Relaxed structures: InAl3AsSb3

In InAl3AsSb3, one As atom in 4 was replaced by P, S or Se. All runs used one cell of 32 atoms, in which the atoms and the lattice relaxed.

InAl3AsSb3 (started in P1), relaxed in HSE06 (our DFT code):
{"group": "Cm", "cell": {"a": 14.368, "b": 4.339, "c": 7.527, "beta": 99.99}, "sites": [["Al", "2a", 0.011, 0, 0.0015], ["Al", "2a", 0.243, 0.5, 0.2303], ["Al", "2a", 0.2486, 0, 0.7684], ["As", "2a", 0.1866, 0, 0.0628], ["In", "2a", 0.4972, 0, 0.5008], ["Sb", "2a", 0.1956, 0.5, 0.5651], ["Sb", "2a", 0.4304, 0.5, 0.2899], ["Sb", "2a", 0.4377, 0, 0.8312]]}

P substituting for As in InAl3AsSb3 (P1), 1 in 4, relaxed in r2SCAN (our DFT code):
32
Lattice="5.8658 -2.1671 7.4025 7.1714 6.4994 -0.0022 -8.4764 2.1652 7.4048" pbc="T T T"
Sb 0.657 2.153 1.241
Al 3.295 2.154 1.712
Sb 3.789 4.337 3.198
In -0.603 2.16 3.702
In 6.552 4.327 3.693
Sb 0.086 -0.012 5.266
Sb 7.26 2.173 5.267
Sb 0.069 4.336 5.261
Al 2.698 -0.06 5.734
Al -4.497 2.169 5.697
Al 2.682 4.327 5.691
As 3.272 2.151 6.936
As -3.903 4.346 6.938
P 10.444 4.332 6.939
As 3.27 6.499 6.933
Al 5.707 2.165 7.391
Al -1.468 4.335 7.397
Al 12.811 4.331 7.379
Al 5.707 6.499 7.388
Sb -0.626 2.167 8.65
Sb 6.557 4.333 8.639
Sb -0.644 6.512 8.645
Al 2.007 2.169 9.123
Al 9.204 4.332 9.055
Al 1.997 6.506 9.112
Sb 2.494 -0.014 10.613
Sb -4.676 2.16 10.643
Sb 2.493 4.345 10.633
In -1.903 2.169 11.102
In 5.267 4.336 11.087
Sb -1.251 -0.001 12.676
Al 1.396 4.39 13.135

P substituting for As in InAl3AsSb3 (P1), 1 in 4, relaxed in PBEsol (our DFT code):
32
Lattice="5.8421 -2.1612 7.3683 7.1455 6.4802 -0.005 -8.4487 2.1588 7.3756" pbc="T T T"
Sb 0.656 2.146 1.235
Al 3.285 2.146 1.703
Sb 3.773 4.325 3.181
In -0.601 2.153 3.688
In 6.527 4.312 3.675
Sb 0.083 -0.013 5.245
Sb 7.232 2.166 5.244
Sb 0.064 4.323 5.24
Al 2.688 -0.063 5.709
Al -4.482 2.163 5.673
Al 2.671 4.313 5.663
As 3.252 2.143 6.898
As -3.898 4.334 6.903
P 10.399 4.319 6.9
As 3.25 6.479 6.895
Al 12.756 4.318 7.346
Al 5.679 2.159 7.36
Al -1.47 4.323 7.37
Al 5.679 6.48 7.356
Sb -0.623 2.16 8.613
Sb 6.535 4.321 8.599
Sb -0.642 6.495 8.61
Al 9.173 4.319 9.009
Al 2.002 2.163 9.083
Al 1.99 6.488 9.071
Sb 2.482 -0.015 10.566
Sb -4.66 2.153 10.601
Sb 2.481 4.333 10.588
In 5.247 4.323 11.037
In -1.896 2.162 11.055
Sb -1.253 -0.002 12.625
Al 1.389 4.379 13.078

P substituting for As in InAl3AsSb3 (P1), 1 in 4, relaxed in MS-PBEl (VASP):
32
Lattice="5.8998 -2.1762 7.4381 7.2112 6.5284 -0.0003 -8.5206 2.1739 7.4364" pbc="T T T"
Sb 0.659 2.16 1.252
Al 3.312 2.16 1.728
Sb 3.814 4.356 3.217
In -0.614 2.167 3.713
In 6.581 4.337 3.708
Sb 0.079 -0.017 5.273
Sb 7.298 2.184 5.286
Sb 0.062 4.352 5.27
Al -4.525 2.179 5.726
Al 2.691 4.344 5.719
Al 2.71 -0.064 5.762
As 3.29 2.158 6.971
As -3.925 4.366 6.974
P 10.502 4.352 6.976
As 3.287 6.527 6.969
Al 5.739 2.173 7.427
Al -1.474 4.357 7.428
Al 12.877 4.351 7.415
Al 5.74 6.527 7.418
Sb -0.622 2.177 8.687
Sb 6.598 4.353 8.682
Sb -0.645 6.542 8.692
Al 9.26 4.351 9.098
Al 2.025 2.181 9.172
Al 2.013 6.535 9.162
Sb 2.514 -0.016 10.666
Sb -4.68 2.168 10.698
Sb 2.529 4.366 10.69
In -1.897 2.187 11.143
In 5.313 4.363 11.138
Sb -1.262 0.006 12.725
Al 1.408 4.413 13.199

P substituting for As in InAl3AsSb3 (P1), 1 in 4, relaxed in HSE06 (our DFT code):
32
Lattice="5.8623 -2.1642 7.3964 7.1653 6.4927 -0.0002 -8.4683 2.1642 7.3969" pbc="T T T"
Sb 0.657 2.15 1.241
Al 3.29 2.152 1.714
Sb 3.788 4.333 3.196
In -0.603 2.159 3.7
In 6.547 4.323 3.692
Sb 0.086 -0.012 5.258
Sb 7.254 2.171 5.261
Sb 0.068 4.332 5.253
Al 2.696 -0.06 5.729
Al -4.494 2.169 5.69
Al 2.679 4.324 5.684
As 3.27 2.149 6.931
As -3.899 4.343 6.931
P 10.436 4.328 6.935
As 3.268 6.493 6.928
Al 5.707 2.163 7.386
Al -1.463 4.331 7.39
Al 12.803 4.327 7.374
Al 5.706 6.493 7.382
Sb -0.623 2.165 8.644
Sb 6.554 4.329 8.635
Sb -0.642 6.506 8.64
Al 2.005 2.168 9.119
Al 9.197 4.329 9.05
Al 1.994 6.501 9.108
Sb 2.496 -0.013 10.604
Sb -4.668 2.159 10.634
Sb 2.494 4.342 10.625
In -1.9 2.169 11.092
In 5.264 4.334 11.079
Sb -1.25 0.001 12.662
Al 1.396 4.389 13.123

S substituting for As in InAl3AsSb3 (P1), 1 in 4, relaxed in r2SCAN (our DFT code):
32
Lattice="5.8332 -2.1963 7.383 7.1496 6.5786 -0.0191 -8.4559 2.1783 7.4017" pbc="T T T"
Sb 0.626 2.187 1.234
Al 3.267 2.16 1.701
Sb 3.77 4.373 3.175
In -0.604 2.177 3.718
In 6.539 4.38 3.681
Sb 7.245 2.203 5.24
Sb 0.07 4.387 5.235
Sb 0.093 -0.021 5.262
Al 2.71 0.06 5.72
Al -4.487 2.146 5.712
Al 2.684 4.397 5.689
As 3.257 2.226 6.921
As -3.905 4.321 6.933
S 10.404 4.392 6.934
As 3.245 6.563 6.912
Al 12.776 4.392 7.34
Al 5.687 2.197 7.362
Al -1.472 4.368 7.369
Al 5.68 6.584 7.362
Sb -0.636 2.191 8.625
Sb 6.53 4.389 8.589
Sb -0.682 6.58 8.606
Al 1.987 2.188 9.101
Al 9.147 4.374 9.079
Al 1.961 6.57 9.083
Sb 2.459 -0.015 10.589
Sb -4.686 2.168 10.618
Sb 2.463 4.385 10.59
In 5.239 4.372 11.048
In -1.909 2.197 11.08
Sb -1.282 -0.011 12.629
Al 1.4 4.283 13.1

S substituting for As in InAl3AsSb3 (P1), 1 in 4, relaxed in PBEsol (our DFT code):
32
Lattice="5.8082 -2.1912 7.3424 7.1241 6.5574 -0.0248 -8.4313 2.1709 7.3695" pbc="T T T"
Sb 0.621 2.18 1.226
Al 3.254 2.146 1.692
Sb 3.749 4.356 3.153
In -0.598 2.167 3.703
In 6.508 4.364 3.656
Sb 0.09 -0.027 5.238
Sb 7.22 2.199 5.211
Sb 0.064 4.376 5.208
Al 2.701 0.038 5.701
Al -4.474 2.14 5.686
Al 2.671 4.38 5.657
As 3.233 2.213 6.878
As -3.903 4.31 6.897
S 10.352 4.37 6.877
As 3.222 6.541 6.868
Al 5.657 2.188 7.321
Al -1.476 4.356 7.335
Al 12.72 4.376 7.29
Al 5.648 6.565 7.321
Sb 6.502 4.376 8.535
Sb -0.632 2.185 8.579
Sb -0.684 6.562 8.562
Al 9.112 4.357 9.021
Al 1.951 6.549 9.036
Al 1.982 2.179 9.058
Sb 2.448 -0.02 10.536
Sb 2.448 4.373 10.539
Sb -4.672 2.156 10.576
In -1.902 2.193 11.024
In 5.216 4.356 10.984
Sb -1.285 -0.011 12.563
Al 1.395 4.289 13.045

S substituting for As in InAl3AsSb3 (P1), 1 in 4, relaxed in MS-PBEl (VASP):
32
Lattice="5.8759 -2.2021 7.4161 7.1955 6.6069 -0.0109 -8.5068 2.1934 7.429" pbc="T T T"
Sb 0.635 2.194 1.244
Al 3.29 2.165 1.719
Sb 3.811 4.39 3.194
In -0.609 2.215 3.725
In 6.587 4.419 3.703
Sb 0.088 0.002 5.27
Sb 7.29 2.226 5.254
Sb 0.072 4.42 5.253
Al 2.721 0.059 5.749
Al -4.52 2.152 5.736
Al 2.703 4.414 5.715
As 3.269 6.588 6.95
As 3.284 2.232 6.956
As -3.928 4.334 6.966
S 10.476 4.424 6.974
Al 5.732 2.208 7.397
Al -1.478 4.389 7.402
Al 12.857 4.414 7.379
Al 5.721 6.613 7.399
Sb 6.579 4.41 8.638
Sb -0.684 6.612 8.65
Sb -0.635 2.201 8.668
Al 2.004 2.196 9.145
Al 9.217 4.397 9.122
Al 1.975 6.597 9.131
Sb 2.49 -0.014 10.64
Sb 2.497 4.402 10.64
Sb -4.701 2.175 10.668
In -1.918 2.226 11.125
In 5.28 4.408 11.102
Sb -1.288 0.007 12.671
Al 1.409 4.297 13.154

S substituting for As in InAl3AsSb3 (P1), 1 in 4, relaxed in HSE06 (our DFT code):
32
Lattice="5.8149 -2.1929 7.3642 7.1283 6.5809 -0.0161 -8.4426 2.1953 7.3993" pbc="T T T"
Sb 0.618 2.179 1.23
Al 3.256 2.166 1.699
Sb 3.757 4.38 3.17
In -0.602 2.184 3.716
In 6.519 4.383 3.68
Sb 7.226 2.204 5.229
Sb 0.061 4.396 5.227
Sb 0.087 -0.017 5.25
Al 2.702 0.068 5.72
Al -4.481 2.165 5.711
Al 2.674 4.415 5.682
As 3.239 2.237 6.909
As -3.907 4.341 6.927
S 10.367 4.397 6.915
As 3.224 6.582 6.905
Al 5.668 2.197 7.348
Al 12.735 4.387 7.321
Al -1.474 4.377 7.363
Al 5.658 6.592 7.354
Sb -0.644 2.197 8.615
Sb 6.5 4.393 8.574
Sb -0.695 6.59 8.602
Al 1.975 2.205 9.092
Al 9.115 4.392 9.063
Al 1.945 6.599 9.078
Sb 2.448 -0.003 10.572
Sb -4.683 2.19 10.614
Sb 2.443 4.407 10.576
In 5.213 4.386 11.032
In -1.911 2.215 11.07
Sb -1.292 0.002 12.605
Al 1.398 4.319 13.091

Se substituting for As in InAl3AsSb3 (P1), 1 in 4, relaxed in r2SCAN (our DFT code):
32
Lattice="5.8669 -2.197 7.4192 7.1784 6.5725 -0.0117 -8.4957 2.1911 7.4343" pbc="T T T"
Sb 0.654 2.2 1.252
Al 3.294 2.181 1.711
Sb 3.793 4.367 3.227
In -0.619 2.187 3.722
In 6.574 4.382 3.702
Sb 0.074 -0.004 5.279
Sb 7.261 2.191 5.26
Sb 0.077 4.383 5.264
Al 2.69 0.128 5.69
Al -4.497 2.163 5.744
Al 2.695 4.402 5.731
As 3.276 2.233 6.959
As -3.917 4.331 6.971
Se 10.447 4.382 6.957
As 3.263 6.569 6.958
Al 5.717 2.19 7.398
Al -1.473 4.369 7.398
Al 12.943 4.378 7.396
Al 5.704 6.58 7.407
Sb -0.643 2.193 8.671
Sb 6.537 4.383 8.651
Sb -0.663 6.563 8.664
Al 1.988 2.188 9.134
Al 1.976 6.569 9.133
Al 9.137 4.377 9.217
Sb -4.71 2.189 10.646
Sb 2.477 4.375 10.629
Sb 2.47 0.01 10.659
In -1.932 2.198 11.128
In 5.251 4.364 11.118
Sb -1.251 -0.004 12.672
Al 1.38 4.237 13.109

Se substituting for As in InAl3AsSb3 (P1), 1 in 4, relaxed in PBEsol (our DFT code):
32
Lattice="5.8505 -2.181 7.3939 7.1513 6.522 -0.0067 -8.476 2.1933 7.4176" pbc="T T T"
Sb 0.656 2.177 1.255
Al 3.285 2.171 1.706
Sb 3.773 4.339 3.223
In -0.616 2.169 3.713
In 6.543 4.342 3.689
Sb 0.063 -0.011 5.269
Sb 7.234 2.172 5.251
Sb 0.072 4.351 5.257
Al 2.668 0.123 5.665
Al -4.491 2.173 5.728
Al 2.681 4.378 5.713
As 3.257 2.216 6.941
Se 10.402 4.351 6.93
As 3.239 6.537 6.941
As -3.917 4.329 6.955
Al 5.692 2.169 7.383
Al -1.476 4.346 7.384
Al 12.897 4.334 7.375
Al 5.673 6.537 7.398
Sb 6.516 4.35 8.631
Sb -0.637 2.185 8.653
Sb -0.662 6.522 8.652
Al 1.983 2.186 9.113
Al 1.966 6.546 9.109
Al 9.108 4.357 9.186
Sb 2.465 0.023 10.635
Sb -4.695 2.196 10.625
Sb 2.469 4.367 10.602
In -1.926 2.195 11.098
In 5.234 4.334 11.086
Sb -1.25 0.004 12.635
Al 1.366 4.248 13.065

Se substituting for As in InAl3AsSb3 (P1), 1 in 4, relaxed in MS-PBEl (VASP):
32
Lattice="5.8987 -2.2084 7.4398 7.2218 6.6159 -0.0124 -8.5412 2.1983 7.4534" pbc="T T T"
Sb 0.658 2.214 1.257
Al 3.313 2.184 1.722
Sb 3.825 4.389 3.235
In -0.619 2.217 3.727
In 6.611 4.427 3.71
Sb 0.07 0.009 5.279
Sb 7.298 2.22 5.26
Sb 0.075 4.42 5.267
Al 2.705 0.122 5.715
Al 2.709 4.425 5.748
Al -4.521 2.163 5.76
As 3.293 2.246 6.979
As -3.938 4.342 6.99
Se 10.506 4.408 6.972
As 3.283 6.602 6.977
Al 5.749 2.206 7.414
Al -1.48 4.394 7.417
Al 13.011 4.411 7.413
Al 5.74 6.624 7.422
Sb -0.647 2.205 8.7
Sb 6.574 4.413 8.674
Sb -0.665 6.601 8.69
Al 1.999 2.196 9.165
Al 9.192 4.398 9.236
Al 1.99 6.599 9.164
Sb 2.496 0.002 10.687
Sb -4.721 2.189 10.68
Sb 2.505 4.394 10.665
In 5.287 4.404 11.146
In -1.937 2.218 11.162
Sb -1.26 0 12.696
Al 1.387 4.256 13.156

Se substituting for As in InAl3AsSb3 (P1), 1 in 4, relaxed in HSE06 (our DFT code):
32
Lattice="5.8357 -2.1991 7.3869 7.1532 6.5966 -0.0165 -8.4725 2.2007 7.4216" pbc="T T T"
Sb 0.642 2.203 1.244
Al 3.28 2.189 1.704
Sb 3.777 4.383 3.21
In -0.614 2.195 3.717
In 6.55 4.401 3.69
Sb 7.23 2.2 5.232
Sb 0.068 4.401 5.242
Sb 0.072 -0.003 5.258
Al 2.69 0.132 5.688
Al -4.482 2.171 5.736
Al 2.685 4.427 5.715
As 3.25 2.252 6.933
As -3.914 4.344 6.95
Se 10.394 4.4 6.917
As 3.239 6.599 6.931
Al 5.688 2.202 7.367
Al -1.474 4.385 7.378
Al 12.881 4.397 7.356
Al 5.678 6.608 7.377
Sb -0.654 2.202 8.641
Sb 6.497 4.402 8.613
Sb -0.678 6.588 8.637
Al 1.972 2.204 9.11
Al 1.958 6.604 9.108
Al 9.095 4.399 9.176
Sb 2.452 0.013 10.619
Sb -4.706 2.203 10.621
Sb 2.45 4.4 10.596
In -1.935 2.214 11.098
In 5.217 4.387 11.079
Sb -1.268 0.001 12.625
Al 1.375 4.268 13.087
